Crystal record: Y2Hf2Zr3Ti (Fmm2)

Y2Hf2Zr3Ti was built from YHfZr2 (Pmm2; itself made from HfZr by substitution) by replacing 25% of the Zr by Ti in an ordered pattern.

PBE: plane-wave DFT (Quantum ESPRESSO), gave the structure
PET-OMat-S: machine-learned potential, relaxed for itself

Computing times, on virtual CPUs of a shared server
Method | k-points | One run
PBE (Quantum ESPRESSO) | 7×7×7 | 3.8 min on 8 CPUs
PET-OMat-S | n/a | under 1 s on 1 CPU
One run is the wall time to compute the 8-atom cell from scratch, at fixed geometry with those k-points, plus any analysis of its bands, orbitals and charges, which differs between methods.

The density of states is a broadened average over interpolated bands, and can be 20% or more from the value at the Fermi level itself.

Property | Method and value
Formation energy (eV/atom) | PBE gives 0.110, PET-OMat-S gives 0.115
Volume per atom (Å³) | PBE gives 24.25, PET-OMat-S gives 24.16
Bulk modulus (GPa) | PET-OMat-S gives 73
Density of states within 0.4 eV of E_F (states/eV per atom) | PBE gives 1.16

It has no band gap in PBE.

At 0 K, PET-OMat-S finds no imaginary vibration in a supercell of 64 atoms. In PBE it is unstable against its elements.

The crystal is orthorhombic (Fmm2). Its primitive cell in extended XYZ format, in Å:
8
Lattice="-3.2714 5.1445 0 -3.2714 -5.1445 0 3.2714 0 5.7626" pbc="T T T"
Y 0 2.665 3.887
Y 0 -2.665 3.887
Ti 0 0 0.155
Zr -3.271 0 0.02
Zr -4.966 0 2.743
Zr -1.576 0 2.743
Hf -1.636 -2.572 0.965
Hf -1.636 2.572 0.965